Cubic Ti4CoIr3As4 from first principles

Ti4CoIr3As4 was modelled from TiIrAs (F-43m) by replacing 25% of the Ir by Co in an ordered pattern.

Method
We optimised the atoms and lattice with plane-wave HSE06 in VASP, keeping the symmetry. For comparison we relaxed it with r2SCAN (VASP) and the machine-learned potential SevenNet-l3i5+D3(BJ).

Computing times, on virtual CPUs of a shared Intel Xeon server
Method | k-points | One run
HSE06 (VASP) | 2×2×2 | 5.7 min on 6 CPUs
r2SCAN (VASP) | 5×5×5 | 4.5 min on 1 CPU
r2SCAN+rVV10 (VASP) | 5×5×5 | 6.7 min on 1 CPU
SevenNet-l3i5+D3(BJ) | n/a | under 1 s on 1 CPU
One run is the wall time to compute the 12-atom cell from scratch, at fixed geometry with those k-points, plus any analysis of its bands, orbitals and charges, which differs between methods. Semilocal runs correct the energies, forces and stresses of HSE06 (VASP) for a coarse k-mesh, and a single run's time leaves them out.

The properties listed below are for a state with no moment on Co. Spin-orbit coupling is left out of the properties listed below, though the crystal holds Ir. The HSE06 k-mesh is coarse, which can put its gap about 0.1 eV off.

Properties
Property | Method and value
Band gap (eV) | HSE06 gives 1.88, r2SCAN gives 1.27
Formation energy (eV/atom) | HSE06 gives −1.012, r2SCAN gives −0.945, SevenNet-l3i5+D3(BJ) gives −0.814
Volume per atom (Å³) | HSE06 gives 16.21, r2SCAN gives 16.49, SevenNet-l3i5+D3(BJ) gives 16.70
Bulk modulus (GPa) | HSE06 gives 193, r2SCAN gives 182, SevenNet-l3i5+D3(BJ) gives 154
Harmonic-mean electron mass (m_e) | r2SCAN gives 0.630
Harmonic-mean hole mass (m_e) | r2SCAN gives 0.48

In HSE06 the gap is direct in this ordered cell; the valence edge is mainly Ti d.

Stability
At 0 K, PBEsol in the program VASP finds no imaginary vibration at the zone centre. Its HSE06 energy of mixing from TiIrAs and TiCoAs in the F-43m structure is +20 meV/atom.

Structure
The crystal is cubic, P-43m (No. 215), with a = 5.794 Å. Its sites are Ti 4e (0.257, 0.257, 0.743); As 4e (0.257, 0.257, 0.257); Co 1b (1/2, 1/2, 1/2); Ir 3d (0, 0, 1/2).